Hexagonal YTi2Al6 from first principles

YTi2Al6 was built from YSc2Al6 (P6/mmm) by replacing Sc by Ti.

The geometry is from r2SCAN (our DFT code, 500 eV cutoff) under symmetry constraints. Values from the hybrid HSE06 (our DFT code) and PBEsol (our DFT code) follow a separate relaxation.

Computing times, on virtual CPUs of a shared AMD EPYC server
Method | k-points | One run
r2SCAN (our DFT code) | 5×5×9 | 21 s on 1 CPU
r2SCAN (VASP) | 5×5×9 | not given
PBEsol (our DFT code) | 5×5×9 | 12 s on 1 CPU
r2SCAN+SOC (our DFT code) | 5×5×9 | 32 s on 1 CPU
MS-B86bl (VASP) | 5×5×9 | not given
HSE06 (our DFT code) | 5×5×9 | 24 s on 4 CPUs
HISS (our DFT code) | 5×5×9 | 26 s on 4 CPUs
PBEsol+DMFT (w2dynamics) | 10×6×6 | not given
One run is the wall time to compute the 9-atom cell from scratch, at fixed geometry with those k-points, plus any analysis of its bands, orbitals and charges, which differs between methods. DMFT's k-points and times are for primitive cells, which can have fewer atoms, and one run covers its bands and all the iterations of its loop.

A machine-learned potential finds that this structure, once disturbed, distorts and gains at least 10 meV per atom. HSE06 tends to make a metal's bands too wide and its moments too large, so a GGA is often nearer to measurement. The density of states is a broadened average over interpolated bands, and can be 20% or more from the value at the Fermi level itself.

Property | Method and value
Formation energy (eV/atom) | r2SCAN gives −0.342, HSE06 gives −0.331, PBEsol gives −0.314
Volume per atom (Å³) | r2SCAN gives 17.52, HSE06 gives 17.43, PBEsol gives 17.29
Bulk modulus (GPa) | HSE06 gives 101, PBEsol gives 99
Density of states at E_F (states/eV per atom) | r2SCAN gives 0.48, HSE06 gives 0.38, PBEsol gives 0.52
Shear modulus (GPa) | HSE06 gives 65, PBEsol gives 66
Debye temperature from elasticity (K) | HSE06 gives 534, PBEsol gives 539

It has no band gap in r2SCAN, and the states at the Fermi level are mainly Ti d. It has none in HSE06 or HISS either. Dynamical mean-field theory (PBEsol+DMFT in w2dynamics; U = 3.7 eV and J = 0.57 eV on Ti d) describes the paramagnet at 600 K. Such results depend on U and J. The paramagnet is a Fermi liquid. It has a mass enhancement of 1.2 and no large unscreened d moment.

At 0 K, PBEsol finds no imaginary vibration at the zone centre, though the machine-learned potential MACE-MPA-0 finds it unstable, with imaginary vibration in a supercell of 36 atoms (down to 25i cm⁻¹).

The crystal is hexagonal (P6/mmm). Its primitive cell in fractional coordinates:
a, b, c = 7.658, 7.658, 3.104 Å; α, β, γ = 90°, 90°, 120°
Al 0.339 0 0.5
Al 0.661 0 0.5
Al 0.339 0.339 0.5
Al 0.661 0.661 0.5
Al 0 0.339 0.5
Al 0 0.661 0.5
Ti 0.3333 0.6667 0
Ti 0.6667 0.3333 0
Y 0 0 0